Relaxed structures: Fe3TlTe3

In Fe3TlTe3, every Te atom was replaced by S or Se. Each began in the structure of Fe3TlTe3, and the atoms and the lattice relaxed within its symmetry.

Fe3TlSe3 (P63/m), held on the lattice of Fe3TlTe3, spin-polarized, relaxed in PBE (VASP):
{"group": "P6_3/m", "cell": {"a": 9.464, "c": 4.249}, "sites": [["Fe", "6h", 0.0226, 0.1652, 0.75], ["Se", "6h", 0.0437, 0.3166, 0.25], ["Tl", "2d", "1/3", "2/3", 0.75]]}
